Relaxed structures: SiC

One point defect at a time was put into strained SiC: C vacancy; Si vacancy; C interstitial. The perfect cell has 32 atoms. Its lattice was held, and the atoms relaxed.

SiC (Imm2), under -3% of biaxial strain in the (110) plane, relaxed in PBEsol (VASP):
{"group": "Imm2", "cell": {"a": 2.99, "b": 3.116, "c": 4.228}, "sites": [["C", "2a", 0, 0, 0.0026], ["Si", "2b", 0, 0.5, 0.2474]]}

A neutral C vacancy in SiC (Imm2), under -3% of biaxial strain in the (110) plane, 32-atom cell, relaxed in PBEsol (VASP):
{"group": "Fmm2", "cell": {"a": 11.96, "b": 12.466, "c": 8.457}, "sites": [["C", "4a", 0, 0, 0.4993], ["C", "8b", 0.25, 0.25, 0.4982], ["C", "8c", 0, 0.243, 0.5004], ["C", "8d", 0.2468, 0, 0.9976], ["C", "16e", 0.1233, 0.1239, 0.2452], ["C", "16e", 0.1244, 0.1242, 0.7516], ["Si", "8c", 0, 0.1226, 0.3756], ["Si", "8c", 0, 0.1316, 0.8863], ["Si", "8d", 0.1155, 0, 0.1169], ["Si", "8d", 0.1256, 0, 0.6286], ["Si", "16e", 0.1244, 0.2488, 0.6269], ["Si", "16e", 0.2492, 0.1245, 0.3749]]}

A neutral Si vacancy in SiC (Imm2), under -3% of biaxial strain in the (110) plane, 32-atom cell, spin-polarized, relaxed in PBEsol (VASP):
{"group": "Fmm2", "cell": {"a": 11.96, "b": 12.466, "c": 8.457}, "sites": [["C", "8c", 0, 0.1243, 0.8721], ["C", "8c", 0, 0.1351, 0.38], ["C", "8d", 0.126, 0, 0.6233], ["C", "8d", 0.1281, 0, 0.1191], ["C", "16e", 0.1253, 0.2493, 0.623], ["C", "16e", 0.2486, 0.125, 0.8743], ["Si", "4a", 0, 0, 0.7511], ["Si", "8b", 0.25, 0.25, 0.2513], ["Si", "8c", 0, 0.2485, 0.7488], ["Si", "8d", 0.2478, 0, 0.2544], ["Si", "16e", 0.1222, 0.1254, 0.0033], ["Si", "16e", 0.1259, 0.1233, 0.4992]]}

A neutral C interstitial in SiC (Imm2), under -3% of biaxial strain in the (110) plane, 32-atom cell, spin-polarized, relaxed in PBEsol (VASP):
33
Lattice="-4.2283 -5.9798 0 4.2283 -5.9798 0 -4.2283 0 6.233" pbc="T T T"
C -0.019 -11.899 0.008
C -0.007 -8.97 0
Si 1.087 -7.511 0.011
Si -3.085 -7.309 0.085
C 0.044 -2.68 0.59
Si -1.061 -8.962 1.493
C 2.065 -4.466 1.521
Si -1.061 -11.942 1.562
C -2.069 -7.429 1.614
C 2.062 -7.436 1.603
Si -1.004 -5.952 1.568
C -2.109 -4.479 1.551
Si -1.153 -2.952 1.851
C -0.007 -8.989 2.974
Si -3.162 -7.459 3.139
Si 1.03 -7.478 3.142
C -4.256 -5.98 3.116
C -0.005 -5.98 3.116
Si -3.163 -4.501 3.094
Si 1.03 -4.482 3.091
C -4.235 -8.951 3.259
Si -1.152 -9.007 4.383
C -2.166 -10.504 4.63
C -2.069 -4.53 4.619
Si -5.29 -8.977 4.74
C -2.109 -7.481 4.682
Si -5.29 -5.998 4.671
Si -1.004 -6.007 4.665
C -2.163 -1.514 4.712
C -4.183 -3.299 5.643
Si -3.085 -4.65 6.148
Si -3.141 -10.429 6.221
C -4.247 -6.04 6.225
